Computed properties of CoNbGe2 (P4/nmm)

The starting structure is a calculated one from the Alexandria database (agm005792608).

Method
Structure relaxed by r2SCAN in a DFT program. Also run on that structure: the hybrid HSE06. Relaxed separately: PBEsol and the machine-learned potential MACE-MPA-0.

Computing times, on virtual CPUs of a shared AMD EPYC server
Method | k-points | One run
r2SCAN | 10×10×5 | 87 s on 1 CPU
PBEsol | 10×10×5 | 48 s on 1 CPU
r2SCAN+rVV10 | 10×10×5 | 46 s on 1 CPU
HSE06 | 10×10×5 | 1.7 min on 8 CPUs
HSE03 | 10×10×5 | 1.9 min on 8 CPUs
MACE-MPA-0 | n/a | under 1 s on 1 CPU
One run is the wall time to compute the 8-atom cell from scratch, at fixed geometry with those k-points, plus any analysis of its bands, orbitals and charges, which differs between methods.

The properties listed below are for a state with no moment on Co. HSE06 tends to make a metal's bands too wide and its moments too large, so a GGA is often nearer to measurement. The density of states is a broadened average over interpolated bands, and can be 20% or more from the value at the Fermi level itself.

Structure
The crystal is tetragonal (P4/nmm). Its primitive cell in fractional coordinates:
a, b, c = 3.685, 3.685, 8.654 Å; α, β, γ = 90°, 90°, 90°
Co 0 0 0
Co 0.5 0.5 0
Ge 0 0 0.5
Ge 0.5 0.5 0.5
Ge 0.5 0 0.8351
Ge 0 0.5 0.1649
Nb 0.5 0 0.2609
Nb 0 0.5 0.7391

Properties
Property | Method and value
Formation energy (eV/atom) | r2SCAN gives −0.257, PBEsol gives −0.392, MACE-MPA-0 gives −0.324
Volume per atom (Å³) | r2SCAN gives 14.69, PBEsol gives 14.43, MACE-MPA-0 gives 14.97
Bulk modulus (GPa) | PBEsol gives 172, MACE-MPA-0 gives 171
Density of states at E_F (states/eV per atom) | r2SCAN gives 0.48, HSE06 gives 0.32, PBEsol gives 0.55
Shear modulus (GPa) | PBEsol gives 103, MACE-MPA-0 gives 86
Debye temperature from elasticity (K) | PBEsol gives 472, MACE-MPA-0 gives 434
Highest phonon at Γ (cm⁻¹) | PBEsol gives 318, MACE-MPA-0 gives 278

It has no band gap in r2SCAN, and the states at the Fermi level are mainly Nb d and Co d. It has none in HSE06 or HSE03 either.

Stability
At 0 K, PBEsol finds no imaginary vibration at the zone centre.